Relaxed structures: Zn5S2Se3

Films of Zn5S2Se3 with (100) faces were cut to different thicknesses. Each has the bulk's composition, and bare surfaces. Indices refer to the conventional cell of the ordered crystal (I-4m2). On the cubic axes of the simpler crystal in which S and Se aren't told apart, (100) is of the type {110}. The in-plane lattice was held at the bulk's, and all atoms relaxed.

Zn5S2Se3 (I-4m2), relaxed in PBE (Quantum ESPRESSO):
{"group": "I-4m2", "cell": {"a": 3.97, "c": 28.038}, "sites": [["S", "4f", 0, 0.5, 0.6511], ["Se", "2c", 0, 0.5, 0.25], ["Se", "4f", 0, 0.5, 0.0521], ["Zn", "2a", 0, 0, 0], ["Zn", "4e", 0, 0, 0.1979], ["Zn", "4e", 0, 0, 0.3958]]}

The (100) surface of Zn5S2Se3 (I-4m2), 4.0 Å film, relaxed in PBE (Quantum ESPRESSO):
20
Lattice="3.9703 0 0 0 28.0375 0 0 0 14.988" pbc="T T F"
Se 0 7.18 5.627
Se 0 1.359 5.958
Se 0 13.101 6.023
Zn 1.985 8.221 6.514
Zn 1.985 2.505 6.716
Zn 1.985 13.92 7.129
S 0 18.443 7.073
S 0 24.049 7.117
Zn 0 5.333 7.153
Zn 0 11.03 7.234
Zn 1.985 19.352 7.835
Zn 1.985 25.049 7.754
S 1.985 4.424 7.915
S 1.985 10.03 7.871
Zn 0 27.939 7.859
Zn 0 16.524 8.272
Zn 0 22.239 8.474
Se 1.985 15.378 9.029
Se 1.985 27.12 8.965
Se 1.985 21.199 9.361

The (100) surface of Zn5S2Se3 (I-4m2), 6.0 Å film, relaxed in PBE (Quantum ESPRESSO):
30
Lattice="3.9703 0 0 0 28.0375 0 0 0 16.9759" pbc="T T F"
Se 0 1.535 6.315
Se 0 7.031 6.31
Se 0 12.507 6.303
S 0 18.257 6.445
S 0 23.895 6.448
Zn 1.985 2.733 6.923
Zn 1.985 8.228 6.919
Zn 1.985 13.72 6.877
Zn 1.985 19.332 6.885
Zn 1.985 24.97 6.89
Zn 0 0.305 8.488
S 1.985 4.444 8.488
Zn 0 5.809 8.488
S 1.985 9.936 8.488
Zn 0 11.301 8.488
Se 1.985 15.552 8.488
Zn 0 17.064 8.488
Se 1.985 21.184 8.488
Zn 0 22.694 8.488
Se 1.985 26.826 8.488
Zn 1.985 2.733 10.053
Zn 1.985 8.228 10.057
Zn 1.985 13.72 10.099
Zn 1.985 19.332 10.091
Zn 1.985 24.97 10.086
S 0 18.257 10.53
S 0 23.895 10.528
Se 0 1.535 10.661
Se 0 7.031 10.666
Se 0 12.507 10.673

The (100) surface of Zn5S2Se3 (I-4m2), 8.0 Å film, relaxed in PBE (Quantum ESPRESSO):
40
Lattice="3.9703 0 0 0 28.0375 0 0 0 18.9639" pbc="T T F"
S 0 23.907 6.208
Se 0 1.67 6.271
S 0 18.177 6.297
Se 0 12.421 6.407
Se 0 7.075 6.497
Zn 1.985 19.23 6.791
Zn 1.985 24.93 6.764
Zn 1.985 13.613 7.049
Zn 1.985 2.752 7.091
Zn 1.985 8.199 7.258
Zn 0 22.6 8.133
Zn 0 0.194 8.224
Zn 0 16.976 8.291
Se 1.985 21.126 8.304
Se 1.985 26.75 8.368
Zn 0 5.715 8.537
Se 1.985 15.51 8.547
Zn 0 11.227 8.552
S 1.985 4.382 8.712
S 1.985 9.904 8.8
S 0 23.923 10.164
S 0 18.4 10.252
Se 0 1.491 10.417
Zn 1.985 19.734 10.426
Zn 1.985 25.245 10.412
Se 0 12.732 10.596
Zn 1.985 2.958 10.673
Se 0 7.107 10.66
Zn 1.985 14.213 10.74
Zn 1.985 8.581 10.83
Zn 0 22.218 11.706
Zn 0 16.771 11.873
Zn 0 27.631 11.915
Zn 0 5.212 12.173
Zn 0 10.911 12.2
Se 1.985 21.093 12.467
Se 1.985 26.439 12.557
S 1.985 4.158 12.667
Se 1.985 15.689 12.693
S 1.985 9.888 12.756
